Relaxed structures: Zn2Ga3AlO8

One point defect at a time was put into Zn2Ga3AlO8: O vacancy (next to 1 Al, 2 Ga and 1 Zn); Zn vacancy; Al-on-Zn antisite. The perfect cell has 28 atoms. Its lattice was held, and the atoms relaxed.

A neutral O vacancy (next to 1 Al, 2 Ga and 1 Zn) in Zn2Ga3AlO8 (R-3m), 28-atom cell, relaxed in PBEsol (VASP):
27
Lattice="2.9388 -5.0901 0 5.8775 0 0 -2.9388 -1.6967 9.5214" pbc="T T T"
Ga 4.477 -2.585 0.025
O 5.953 -3.437 1.016
O 1.686 -0.973 1.129
O 3.004 -3.237 1.198
O 4.306 -0.983 1.198
Zn 3.004 -5.128 1.763
Al 2.947 -1.702 2.367
Zn 5.88 -3.395 2.984
O 5.861 -5.273 3.574
O 4.25 -2.454 3.602
O 1.62 -2.439 3.574
O 2.927 -5.083 3.741
Ga 4.392 -5.929 4.771
Ga 7.312 -5.93 4.757
Ga 2.914 -3.367 4.757
O 2.901 -1.675 5.829
O 1.558 -4.293 5.904
O 4.204 -4.326 5.959
O -0.029 -1.477 5.959
Zn -0.067 -3.355 6.538
Al 2.807 -5.014 7.082
Zn 2.67 -1.541 7.889
O 1.686 -5.873 8.332
O 2.991 -3.614 8.332
O 0.074 -3.436 8.485
Ga -1.395 -4.316 9.475
Ga 0.102 -1.724 9.475

A neutral Zn vacancy in Zn2Ga3AlO8 (R-3m), 28-atom cell, spin-polarized, relaxed in PBEsol (VASP):
27
Lattice="2.9388 -5.0901 0 5.8775 0 0 -2.9388 -1.6967 9.5214" pbc="T T T"
O 5.878 -3.393 1.01
O 2.939 -3.116 1.171
O 1.71 -0.987 1.171
O 4.168 -0.987 1.171
Al 2.939 -1.697 2.453
Zn 5.878 -3.393 2.97
O 5.878 -5.265 3.597
O 1.621 -2.458 3.597
O 4.257 -2.458 3.597
O 2.939 -5.09 3.795
Ga 1.475 -5.935 4.75
Ga 4.402 -5.935 4.75
Ga 2.939 -3.4 4.75
O 2.939 -1.697 5.785
O 1.624 -4.331 5.956
O 4.253 -4.331 5.956
O 0 -1.518 5.956
Zn 0 -3.393 6.516
Al 2.939 -5.09 7.129
Zn 2.939 -1.697 7.745
O 1.628 -5.847 8.337
O 4.25 -5.847 8.337
O 2.939 -3.576 8.337
O 0 -3.393 8.465
Ga 2.939 -6.776 9.503
Ga 1.478 -4.247 9.503
Ga 4.399 -4.247 9.503

A neutral Al-on-Zn antisite in Zn2Ga3AlO8 (R-3m), 28-atom cell, relaxed in PBEsol (VASP):
28
Lattice="2.9388 -5.0901 0 5.8775 0 0 -2.9388 -1.6967 9.5214" pbc="T T T"
O 5.878 -3.393 1.032
O 2.939 -3.312 1.244
O 1.54 -0.889 1.244
O 4.338 -0.889 1.244
Al 2.939 -5.09 1.8
Al 2.939 -1.697 2.416
Zn 5.878 -3.393 3.01
O 5.878 -5.275 3.576
O 2.939 -5.09 3.604
O 1.629 -2.453 3.576
O 4.248 -2.453 3.576
Ga 2.939 -3.385 4.762
Ga 1.477 -0.853 4.762
Ga 4.401 -0.853 4.762
O 2.939 -1.697 5.778
O 1.633 -4.336 5.911
O 4.244 -4.336 5.911
O 0 -1.507 5.911
Zn 0 -3.393 6.542
Al 2.939 -5.09 7.12
Zn 2.939 -1.697 7.728
O 1.628 -5.847 8.329
O 4.249 -5.847 8.329
O 2.939 -3.577 8.329
O 0 -3.393 8.568
Ga 2.939 -6.765 9.507
Ga 1.488 -4.253 9.507
Ga 4.389 -4.253 9.507
